Computed properties of HfTi3NbC5 (I4mm)

This crystal was modelled from HfTa3NbC5 (I4mm; itself made from TaC by substitution) by replacing Ta by Ti.

How was it computed?
We optimised the atoms and lattice with plane-wave PBEsol in Quantum ESPRESSO, keeping the symmetry. For comparison we relaxed it with the machine-learned potential MACE-MPA-0.

Computing times, on virtual CPUs of a shared server
Method | k-points | One run
PBEsol (Quantum ESPRESSO) | 9×9×9 | 2.8 min on 8 CPUs
r2SCAN (VASP) | 9×9×9 | not given
MACE-MPA-0 | n/a | under 1 s on 1 CPU
One run is the wall time to compute the 10-atom cell from scratch, at fixed geometry with those k-points, plus any analysis of its bands, orbitals and charges, which differs between methods.

The density of states is a broadened average over interpolated bands, and can be 20% or more from the value at the Fermi level itself. The formation energy's elemental references include diamond-cubic C.

Where are the atoms?
The crystal is tetragonal (I4mm). Its primitive cell in extended XYZ format, in Å:
10
Lattice="0 0 3.1188 0 -3.1188 0 10.9513 1.5594 1.5594" pbc="T T T"
C 8.678 -1.559 1.559
C 6.523 0 3.119
C 4.394 -1.559 1.559
C 2.286 0 3.119
C 0.011 -1.559 1.559
Nb 8.684 0 3.119
Hf 0.048 0 3.119
Ti 6.497 -1.559 1.559
Ti 4.395 0 3.119
Ti 2.288 -1.559 1.559

What does the calculation predict?
Method | Formation energy (eV/atom) | Volume per atom (Å³) | Bulk modulus (GPa) | Density of states at E_F (states/eV per atom)
PBEsol | −0.868 | 10.65 | n/a | 0.23
MACE-MPA-0 | −0.817 | 10.99 | 264 | n/a

It has no band gap in PBEsol, and the states at the Fermi level are mainly C p and Ti d.

What is known of its stability?
At 0 K, MACE-MPA-0 finds no imaginary vibration in a supercell of 40 atoms.